Relaxed structures: UCuSb2

In UCuSb2, every Cu atom was replaced by Ni, Ru, Ag or Au. Each began in the structure of UCuSb2, and the atoms and the lattice relaxed within its symmetry.

UCuSb2 (P4/nmm), spin-polarized, relaxed in LDA (our DFT code):
{"group": "P4/nmm", "origin": 2, "cell": {"a": 4.269, "c": 9.163}, "sites": [["Cu", "2b", 0.25, 0.75, 0.5], ["Sb", "2a", 0.25, 0.75, 0], ["Sb", "2c", 0.25, 0.25, 0.3324], ["U", "2c", 0.25, 0.25, 0.7421]]}

UCuSb2 (P4/nmm), spin-polarized, relaxed in BEEF-vdW (VASP):
{"group": "P4/nmm", "origin": 2, "cell": {"a": 4.375, "c": 9.707}, "sites": [["Cu", "2b", 0.25, 0.75, 0.5], ["Sb", "2a", 0.25, 0.75, 0], ["Sb", "2c", 0.25, 0.25, 0.3336], ["U", "2c", 0.25, 0.25, 0.7474]]}

UCuSb2 (P4/nmm), spin-polarized, relaxed in HSE06 (our DFT code):
{"group": "P4/nmm", "origin": 2, "cell": {"a": 4.31, "c": 9.799}, "sites": [["Cu", "2b", 0.25, 0.75, 0.5], ["Sb", "2a", 0.25, 0.75, 0], ["Sb", "2c", 0.25, 0.25, 0.3367], ["U", "2c", 0.25, 0.25, 0.7571]]}

UNiSb2 (P4/nmm), spin-polarized, not the ground state, relaxed in LDA (our DFT code):
{"group": "P4/nmm", "origin": 2, "cell": {"a": 4.269, "c": 8.82}, "sites": [["Ni", "2b", 0.25, 0.75, 0.5], ["Sb", "2a", 0.25, 0.75, 0], ["Sb", "2c", 0.25, 0.25, 0.3396], ["U", "2c", 0.25, 0.25, 0.728]]}

URuSb2 (P4/nmm), spin-polarized, relaxed in PBEsol (our DFT code):
{"group": "P4/nmm", "origin": 2, "cell": {"a": 4.316, "c": 9.025}, "sites": [["Ru", "2b", 0.25, 0.75, 0.5], ["Sb", "2a", 0.25, 0.75, 0], ["Sb", "2c", 0.25, 0.25, 0.3181], ["U", "2c", 0.25, 0.25, 0.726]]}

URuSb2 (P4/nmm), spin-polarized, relaxed in LDA (our DFT code):
{"group": "P4/nmm", "origin": 2, "cell": {"a": 4.287, "c": 8.961}, "sites": [["Ru", "2b", 0.25, 0.75, 0.5], ["Sb", "2a", 0.25, 0.75, 0], ["Sb", "2c", 0.25, 0.25, 0.3173], ["U", "2c", 0.25, 0.25, 0.7258]]}

URuSb2 (P4/nmm), spin-polarized, relaxed in BEEF-vdW (VASP) (doubtful):
{"group": "P4/nmm", "origin": 2, "cell": {"a": 4.419, "c": 9.327}, "sites": [["Ru", "2b", 0.25, 0.75, 0.5], ["Sb", "2a", 0.25, 0.75, 0], ["Sb", "2c", 0.25, 0.25, 0.331], ["U", "2c", 0.25, 0.25, 0.7321]]}

URuSb2 (P4/nmm), spin-polarized, relaxed in r2SCAN (our DFT code) (doubtful):
{"group": "P4/nmm", "origin": 2, "cell": {"a": 4.402, "c": 9.47}, "sites": [["Ru", "2b", 0.25, 0.75, 0.5], ["Sb", "2a", 0.25, 0.75, 0], ["Sb", "2c", 0.25, 0.25, 0.3427], ["U", "2c", 0.25, 0.25, 0.7378]]}

URuSb2 (P4/nmm), spin-polarized, relaxed in HSE06 (our DFT code) (doubtful):
{"group": "P4/nmm", "origin": 2, "cell": {"a": 4.362, "c": 9.402}, "sites": [["Ru", "2b", 0.25, 0.75, 0.5], ["Sb", "2a", 0.25, 0.75, 0], ["Sb", "2c", 0.25, 0.25, 0.3409], ["U", "2c", 0.25, 0.25, 0.7366]]}

UAgSb2 (P4/nmm), spin-polarized, relaxed in LDA (our DFT code):
{"group": "P4/nmm", "origin": 2, "cell": {"a": 4.262, "c": 9.882}, "sites": [["Ag", "2b", 0.25, 0.75, 0.5], ["Sb", "2a", 0.25, 0.75, 0], ["Sb", "2c", 0.25, 0.25, 0.3096], ["U", "2c", 0.25, 0.25, 0.7623]]}

UAgSb2 (P4/nmm), spin-polarized, relaxed in BEEF-vdW (VASP):
{"group": "P4/nmm", "origin": 2, "cell": {"a": 4.394, "c": 10.4}, "sites": [["Ag", "2b", 0.25, 0.75, 0.5], ["Sb", "2a", 0.25, 0.75, 0], ["Sb", "2c", 0.25, 0.25, 0.3099], ["U", "2c", 0.25, 0.25, 0.7652]]}

UAgSb2 (P4/nmm), spin-polarized, relaxed in r2SCAN (our DFT code):
{"group": "P4/nmm", "origin": 2, "cell": {"a": 4.338, "c": 10.722}, "sites": [["Ag", "2b", 0.25, 0.75, 0.5], ["Sb", "2a", 0.25, 0.75, 0], ["Sb", "2c", 0.25, 0.25, 0.3217], ["U", "2c", 0.25, 0.25, 0.7693]]}

UAgSb2 (P4/nmm), spin-polarized, relaxed in HSE06 (our DFT code):
{"group": "P4/nmm", "origin": 2, "cell": {"a": 4.332, "c": 10.748}, "sites": [["Ag", "2b", 0.25, 0.75, 0.5], ["Sb", "2a", 0.25, 0.75, 0], ["Sb", "2c", 0.25, 0.25, 0.3219], ["U", "2c", 0.25, 0.25, 0.7687]]}

UAuSb2 (P4/nmm), spin-polarized, not the ground state, relaxed in LDA (our DFT code):
{"group": "P4/nmm", "origin": 2, "cell": {"a": 4.317, "c": 9.544}, "sites": [["Au", "2b", 0.25, 0.75, 0.5], ["Sb", "2a", 0.25, 0.75, 0], ["Sb", "2c", 0.25, 0.25, 0.3017], ["U", "2c", 0.25, 0.25, 0.7517]]}

UAuSb2 (P4/nmm), spin-polarized, not the ground state, relaxed in BEEF-vdW (VASP):
{"group": "P4/nmm", "origin": 2, "cell": {"a": 4.441, "c": 10.008}, "sites": [["Au", "2b", 0.25, 0.75, 0.5], ["Sb", "2a", 0.25, 0.75, 0], ["Sb", "2c", 0.25, 0.25, 0.3038], ["U", "2c", 0.25, 0.25, 0.7543]]}

UAuSb2 (P4/nmm), spin-polarized, not the ground state, relaxed in r2SCAN (our DFT code):
{"group": "P4/nmm", "origin": 2, "cell": {"a": 4.401, "c": 10.091}, "sites": [["Au", "2b", 0.25, 0.75, 0.5], ["Sb", "2a", 0.25, 0.75, 0], ["Sb", "2c", 0.25, 0.25, 0.3149], ["U", "2c", 0.25, 0.25, 0.757]]}

UAuSb2 (P4/nmm), spin-polarized, not the ground state, relaxed in HSE06 (our DFT code):
{"group": "P4/nmm", "origin": 2, "cell": {"a": 4.367, "c": 10.409}, "sites": [["Au", "2b", 0.25, 0.75, 0.5], ["Sb", "2a", 0.25, 0.75, 0], ["Sb", "2c", 0.25, 0.25, 0.3215], ["U", "2c", 0.25, 0.25, 0.761]]}
